BaPb2O3 (C2/c)

BaPb2O3 was built from BaSn2O3 (C2/c) by replacing Sn by Pb.

Method
We optimised the atoms and lattice with plane-wave r2SCAN in our DFT code, keeping the symmetry. We then ran the hybrid HSE06 (our DFT code) on the result. For comparison we relaxed it with PBEsol (our DFT code) and the machine-learned potential MACE-MPA-0.

Computing times, on virtual CPUs of a shared AMD EPYC server
Method | k-points | One run
r2SCAN (our DFT code) | 5×5×3 | 56 s on 1 CPU
PBEsol (our DFT code) | 5×5×3 | 32 s on 1 CPU
LAK (VASP) | 5×5×3 | not given
DD-RSH-CAM (VASP) | 3×3×2 | not given
HSE06 (our DFT code) | 3×3×2 | 50 s on 1 CPU
MACE-MPA-0 | n/a | under 1 s on 1 CPU
One run is the wall time to compute the 12-atom cell from scratch, at fixed geometry with those k-points, plus any analysis of its bands, orbitals and charges, which differs between methods. One run of DD-RSH-CAM (VASP) leaves out the run for its permittivity.

Spin-orbit coupling is left out of the properties listed below, though the crystal holds Pb.

Structure
{"space_group": "C2/c (No. 15)", "abc_angstrom": [5.785, 11.162, 8.098], "angles": [90, 91.59, 90], "sites": [["O", "4e", 0, 0.3984, 0.25], ["O", "8f", 0.1211, 0.1398, 0.0258], ["Pb", "8f", 0.4962, 0.1693, 0.0044], ["Ba", "4e", 0, 0.0161, 0.75]]}

Ba has 6 O at 2.62 to 3.05 Å; Pb has 3 O at 2.20 to 2.25 Å.

Properties
Property | Method and value
Band gap (eV) | r2SCAN gives 2.17, HSE06 gives 2.59, PBEsol gives 1.75
Formation energy (eV/atom) | r2SCAN gives −1.798, PBEsol gives −1.649, MACE-MPA-0 gives −1.752
Volume per atom (Å³) | r2SCAN gives 21.78, PBEsol gives 21.11, MACE-MPA-0 gives 23.15
Mean static permittivity | PBEsol gives 17.5
Bulk modulus (GPa) | PBEsol gives 39, MACE-MPA-0 gives 33
Harmonic-mean electron mass (m_e) | r2SCAN gives 0.755, PBEsol gives 0.710
Harmonic-mean hole mass (m_e) | r2SCAN gives 0.68, PBEsol gives 0.61
Long-wavelength refractive index | r2SCAN gives 2.25, PBEsol gives 2.40

In r2SCAN the gap is indirect; the valence edge is mainly O p and Pb s; the conduction edge is mainly Pb p.

Stability
At 0 K, r2SCAN finds no imaginary vibration at the zone centre.